Relaxed structures: HfZr2NbO8

Biaxial strain was applied to HfZr2NbO8 in the (001) plane. Positive strain is tensile. Indices refer to the conventional cell of the ordered crystal (Pmm2). On the tetragonal axes of the simpler crystal in which Nb and Zr aren't told apart, (001) is of the type {001}. The atoms and the rest of the lattice relaxed, so that the only stress is the imposed one.

HfZr2NbO8 (Pmm2), -1% biaxial strain in the (001) plane, relaxed in PBEsol (VASP):
{"group": "Pmm2", "cell": {"a": 3.529, "b": 3.529, "c": 10.264}, "sites": [["Hf", "1a", 0, 0, 0.9971], ["Nb", "1d", 0.5, 0.5, 0.7507], ["O", "1b", 0, 0.5, 0.099], ["O", "1b", 0, 0.5, 0.3532], ["O", "1b", 0, 0.5, 0.6074], ["O", "1b", 0, 0.5, 0.8492], ["O", "1c", 0.5, 0, 0.1449], ["O", "1c", 0.5, 0, 0.3989], ["O", "1c", 0.5, 0, 0.6529], ["O", "1c", 0.5, 0, 0.8948], ["Zr", "1a", 0, 0, 0.5029], ["Zr", "1d", 0.5, 0.5, 0.2492]]}

HfZr2NbO8 (Pmm2), +1% biaxial strain in the (001) plane, relaxed in PBEsol (VASP):
{"group": "Pmm2", "cell": {"a": 3.6, "b": 3.6, "c": 10.169}, "sites": [["Hf", "1a", 0, 0, 0.997], ["Nb", "1d", 0.5, 0.5, 0.7506], ["O", "1b", 0, 0.5, 0.0977], ["O", "1b", 0, 0.5, 0.352], ["O", "1b", 0, 0.5, 0.6062], ["O", "1b", 0, 0.5, 0.8479], ["O", "1c", 0.5, 0, 0.1462], ["O", "1c", 0.5, 0, 0.4003], ["O", "1c", 0.5, 0, 0.654], ["O", "1c", 0.5, 0, 0.8959], ["Zr", "1a", 0, 0, 0.503], ["Zr", "1d", 0.5, 0.5, 0.2492]]}

HfZr2NbO8 (Pmm2), +2% biaxial strain in the (001) plane, relaxed in PBEsol (VASP):
{"group": "Pmm2", "cell": {"a": 3.635, "b": 3.636, "c": 10.129}, "sites": [["Hf", "1a", 0, 0, 0.997], ["Nb", "1d", 0.5, 0.5, 0.7506], ["O", "1b", 0, 0.5, 0.0969], ["O", "1b", 0, 0.5, 0.3512], ["O", "1b", 0, 0.5, 0.6055], ["O", "1b", 0, 0.5, 0.8471], ["O", "1c", 0.5, 0, 0.147], ["O", "1c", 0.5, 0, 0.4011], ["O", "1c", 0.5, 0, 0.6547], ["O", "1c", 0.5, 0, 0.8966], ["Zr", "1a", 0, 0, 0.503], ["Zr", "1d", 0.5, 0.5, 0.2493]]}

HfZr2NbO8 (Pmm2), +2% biaxial strain in the (001) plane, other dimensions held, relaxed in PBEsol (VASP):
{"group": "Pmm2", "cell": {"a": 3.635, "b": 3.636, "c": 10.214}, "sites": [["Hf", "1a", 0, 0, 0.997], ["Nb", "1d", 0.5, 0.5, 0.7506], ["O", "1b", 0, 0.5, 0.0956], ["O", "1b", 0, 0.5, 0.3498], ["O", "1b", 0, 0.5, 0.6041], ["O", "1b", 0, 0.5, 0.8458], ["O", "1c", 0.5, 0, 0.1484], ["O", "1c", 0.5, 0, 0.4024], ["O", "1c", 0.5, 0, 0.656], ["O", "1c", 0.5, 0, 0.898], ["Zr", "1a", 0, 0, 0.503], ["Zr", "1d", 0.5, 0.5, 0.2492]]}
